Relaxed structures: LaBiO4

In LaBiO4, every Bi atom was replaced by As or Sb. Each began in the structure of LaBiO4, and the atoms and the lattice relaxed within its symmetry.

LaBiO4 (C2/c), relaxed in r2SCAN+D4 (our DFT code):
{"group": "C2/c", "cell": {"a": 7.417, "b": 11.527, "c": 5.323, "beta": 129.04}, "sites": [["Bi", "4e", 0, 0.4044, 0.25], ["La", "4e", 0, 0.1386, 0.75], ["O", "8f", 0.1597, 0.2875, 0.1636], ["O", "8f", 0.2307, 0.4708, 0.7218]]}

LaBiO4 (C2/c), relaxed in TM (VASP):
{"group": "C2/c", "cell": {"a": 7.449, "b": 11.535, "c": 5.353, "beta": 129.21}, "sites": [["Bi", "4e", 0, 0.4028, 0.25], ["La", "4e", 0, 0.1375, 0.75], ["O", "8f", 0.1634, 0.285, 0.1666], ["O", "8f", 0.2327, 0.4716, 0.7242]]}

LaAsO4 (started in I41/a), relaxed in TM (VASP):
{"group": "C2/c", "cell": {"a": 7.348, "b": 11.853, "c": 5.196, "beta": 134.98}, "sites": [["As", "4e", 0, 0.375, 0.75], ["La", "4e", 0, 0.125, 0.25], ["O", "8f", 0.1329, 0.2971, 0.6375], ["O", "8f", 0.2454, 0.4528, 0.1282]]}

LaSbO4 (C2/c), relaxed in TM (VASP):
{"group": "C2/c", "cell": {"a": 7.192, "b": 11.288, "c": 5.111, "beta": 126.42}, "sites": [["La", "4e", 0, 0.143, 0.75], ["O", "8f", 0.1519, 0.2936, 0.1648], ["O", "8f", 0.2152, 0.4668, 0.7157], ["Sb", "4e", 0, 0.4127, 0.25]]}

LaSbO4 (C2/c), held on the lattice of LaBiO4, relaxed in r2SCAN (our DFT code):
{"group": "C2/c", "cell": {"a": 7.432, "b": 11.573, "c": 5.333, "beta": 128.96}, "sites": [["La", "4e", 0, 0.1415, 0.75], ["O", "8f", 0.149, 0.2982, 0.1597], ["O", "8f", 0.2229, 0.4674, 0.6935], ["Sb", "4e", 0, 0.4079, 0.25]]}

LaSbO4 (C2/c), held on the lattice of LaBiO4, relaxed in PBEsol (our DFT code):
{"group": "C2/c", "cell": {"a": 7.396, "b": 11.488, "c": 5.324, "beta": 128.98}, "sites": [["La", "4e", 0, 0.1436, 0.75], ["O", "8f", 0.1492, 0.2975, 0.1602], ["O", "8f", 0.2218, 0.4683, 0.7089], ["Sb", "4e", 0, 0.4111, 0.25]]}

LaSbO4 (C2/c), held on the lattice of LaBiO4, relaxed in TM (VASP):
{"group": "C2/c", "cell": {"a": 7.451, "b": 11.538, "c": 5.353, "beta": 129.25}, "sites": [["La", "4e", 0, 0.1434, 0.75], ["O", "8f", 0.149, 0.298, 0.1619], ["O", "8f", 0.2204, 0.4686, 0.7091], ["Sb", "4e", 0, 0.4116, 0.25]]}
